Trigonal Ba3PdO4 from first principles

This crystal was modelled from Ba3NiO4 (R-3c) by replacing Ni by Pd.

Method
VASP relaxed the cell in r2SCAN, with PBE PAW potentials (O, Pd, Ba_sv_GW), a 520 eV cutoff, Gaussian smearing of 0.1 eV. A copy was also relaxed with PBEsol (VASP) and the machine-learned potential PET-OMat-S.

Computing times, on virtual CPUs of a shared Intel Xeon server
Method | k-points | One run
r2SCAN (VASP) | 5×5×5 | not given
PBEsol (VASP) | 5×5×5 | not given
TASK (VASP) | 5×5×5 | not given
HSE06 (VASP) | 3×3×3 | not given
PET-OMat-S | n/a | under 1 s on 1 CPU
PBEsol+DMFT (w2dynamics) | 6×6×6 | 12 min on 8 CPUs
One run is the wall time to compute the 16-atom cell from scratch, at fixed geometry with those k-points, plus any analysis of its bands, orbitals and charges, which differs between methods. DMFT's k-points and times are for primitive cells, which can have fewer atoms, and one run covers its bands and all the iterations of its loop.

The density of states is a broadened average over interpolated bands, and can be 20% or more from the value at the Fermi level itself.

Structure
The crystal is trigonal (R-3c). Its primitive cell in POSCAR format:
Ba3PdO4
1.0
3.9916 2.3046 5.4998
-3.9916 2.3046 5.4998
0 -4.6091 5.4998
O Pd Ba
8 2 6
Direct
0 0 0
0.5 0.5 0.5
0.9988 0.5012 0.25
0.0012 0.4988 0.75
0.25 0.9988 0.5012
0.75 0.0012 0.4988
0.5012 0.25 0.9988
0.4988 0.75 0.0012
0.25 0.25 0.25
0.75 0.75 0.75
0.6644 0.8356 0.25
0.3356 0.1644 0.75
0.25 0.6644 0.8356
0.75 0.3356 0.1644
0.8356 0.25 0.6644
0.1644 0.75 0.3356

Stability
At 0 K, PET-OMat-S finds a vibration that is very soft or unstable.

Properties
Method | Formation energy (eV/atom) | Volume per atom (Å³) | Bulk modulus (GPa) | Density of states within 0.4 eV of E_F (states/eV per atom)
r2SCAN | −2.148 | 18.97 | n/a | 0.69
PBEsol | −2.021 | 18.35 | n/a | 0.69
PET-OMat-S | n/a | 19.82 | 67 | n/a

It has no band gap in r2SCAN, and the states at the Fermi level are mainly Pd d and O p. Dynamical mean-field theory (PBEsol+DMFT in w2dynamics; U = 5.2 eV and J = 0.7 eV on Pd d; a static U of 8 eV on O p) describes the paramagnet at 600 K. Such results depend on U and J, and a gap is typically 0.6 eV off. The paramagnet is an insulator, whose states are 37% Pd d just below the gap and 54% just above. It has a gap of about 0.5 eV and unscreened d moments of up to 1.1 μB.